Relaxed structures: HfO2

A uniaxial stress strained HfO2 along [100]. Positive strain is tensile. The atoms and the rest of the lattice relaxed, so that the only stress is the imposed one.

HfO2 (P21/c), -1.2% uniaxial strain along [100], relaxed in r2SCAN (VASP):
{"group": "P2_1/c", "cell": {"a": 5.032, "b": 5.183, "c": 5.268, "beta": 99.02}, "sites": [["Hf", "4e", 0.2229, 0.0419, 0.2914], ["O", "4e", 0.0543, 0.741, 0.5206], ["O", "4e", 0.4268, 0.1612, 0.6596]]}

HfO2 (P21/c), -1.2% uniaxial strain along [100], relaxed in PBEsol (VASP):
{"group": "P2_1/c", "cell": {"a": 5.017, "b": 5.18, "c": 5.244, "beta": 99.16}, "sites": [["Hf", "4e", 0.2219, 0.0429, 0.2915], ["O", "4e", 0.0551, 0.7406, 0.5189], ["O", "4e", 0.4256, 0.158, 0.6623]]}

HfO2 (P21/c), -2.4% uniaxial strain along [100], relaxed in r2SCAN (VASP):
{"group": "P2_1/c", "cell": {"a": 4.971, "b": 5.208, "c": 5.264, "beta": 98.56}, "sites": [["Hf", "4e", 0.222, 0.0421, 0.2906], ["O", "4e", 0.0566, 0.7397, 0.5199], ["O", "4e", 0.4231, 0.1556, 0.6636]]}

HfO2 (P21/c), -2.4% uniaxial strain along [100], relaxed in PBEsol (VASP):
{"group": "P2_1/c", "cell": {"a": 4.956, "b": 5.205, "c": 5.242, "beta": 98.7}, "sites": [["Hf", "4e", 0.2209, 0.0431, 0.2907], ["O", "4e", 0.0575, 0.7392, 0.5183], ["O", "4e", 0.4219, 0.1526, 0.666]]}

HfO2 (P21/c), -3.6% uniaxial strain along [100], relaxed in r2SCAN (VASP):
{"group": "P2_1/c", "cell": {"a": 4.91, "b": 5.232, "c": 5.262, "beta": 98.11}, "sites": [["Hf", "4e", 0.221, 0.0423, 0.2897], ["O", "4e", 0.0589, 0.7384, 0.5191], ["O", "4e", 0.4194, 0.1506, 0.6673]]}

HfO2 (P21/c), -3.6% uniaxial strain along [100], relaxed in PBEsol (VASP):
{"group": "P2_1/c", "cell": {"a": 4.895, "b": 5.228, "c": 5.241, "beta": 98.24}, "sites": [["Hf", "4e", 0.2199, 0.0433, 0.2898], ["O", "4e", 0.0599, 0.7379, 0.5177], ["O", "4e", 0.4183, 0.1481, 0.6691]]}

HfO2 (P21/c), -3.6% uniaxial strain along [100], other dimensions held, relaxed in r2SCAN (VASP):
{"group": "P2_1/c", "cell": {"a": 4.91, "b": 5.159, "c": 5.265, "beta": 99.14}, "sites": [["Hf", "4e", 0.2202, 0.0427, 0.2909], ["O", "4e", 0.0603, 0.7391, 0.5184], ["O", "4e", 0.4208, 0.1518, 0.6669]]}

HfO2 (P21/c), -3.6% uniaxial strain along [100], other dimensions held, relaxed in PBEsol (VASP):
{"group": "P2_1/c", "cell": {"a": 4.895, "b": 5.157, "c": 5.241, "beta": 99.31}, "sites": [["Hf", "4e", 0.2191, 0.0436, 0.2912], ["O", "4e", 0.0615, 0.7386, 0.5169], ["O", "4e", 0.4189, 0.1476, 0.6703]]}
